Computed properties of Ta5Hg (P4/mmm)

Ta5Hg was built from Zr5Zn (P4/mmm) by replacing Zn by Hg, then replacing Zr by Ta.

How was it computed?
Structure relaxed by r2SCAN in our DFT code. Relaxed separately: PBEsol (our DFT code), the machine-learned potential MACE-MPA-0 and TPSS (VASP).

Computing times, on virtual CPUs of a shared AMD EPYC server
Method | k-points | One run
r2SCAN (our DFT code) | 11×11×3 | 31 s on 1 CPU
r2SCAN (VASP) | 11×11×3 | not given
PBEsol (our DFT code) | 11×11×3 | 22 s on 1 CPU
TPSS (VASP) | 11×11×3 | not given
MS-PBEl (VASP) | 11×11×3 | not given
HSE06 (our DFT code) | 9×9×3 | 32 s on 4 CPUs
MACE-MPA-0 | n/a | under 1 s on 1 CPU
One run is the wall time to compute the 6-atom cell from scratch, at fixed geometry with those k-points, plus any analysis of its bands, orbitals and charges, which differs between methods.

A machine-learned potential finds that this structure, once disturbed, distorts and gains at least 99 meV per atom. The density of states is a broadened average over interpolated bands, and can be 20% or more from the value at the Fermi level itself.

Where are the atoms?
{"space_group": "P4/mmm (No. 123)", "abc_angstrom": [2.812, 2.812, 14.073], "angles": [90, 90, 90], "sites": [["Hg", "1d", 0.5, 0.5, 0.5], ["Ta", "1a", 0, 0, 0], ["Ta", "2g", 0, 0, 0.3335], ["Ta", "2h", 0.5, 0.5, 0.1694]]}

What does the calculation predict?
Property | r2SCAN | PBEsol | MACE-MPA-0 | TPSS
Formation energy (eV/atom) | 0.193 | 0.182 | 0.214 | 0.209
Volume per atom (Å³) | 18.54 | 18.15 | 18.65 | 18.52
Density of states at E_F (states/eV per atom) | 0.97 | 1.08 | n/a | 1.11
Highest phonon at Γ (cm⁻¹) | 157 | 156 | 127 | n/a

It has no band gap in r2SCAN, and the states at the Fermi level are mainly Ta d. It has none in HSE06 either.

What is known of its stability?
At 0 K, r2SCAN finds no imaginary vibration at the zone centre, though PBEsol finds it unstable against strain. In r2SCAN it is unstable against its elements.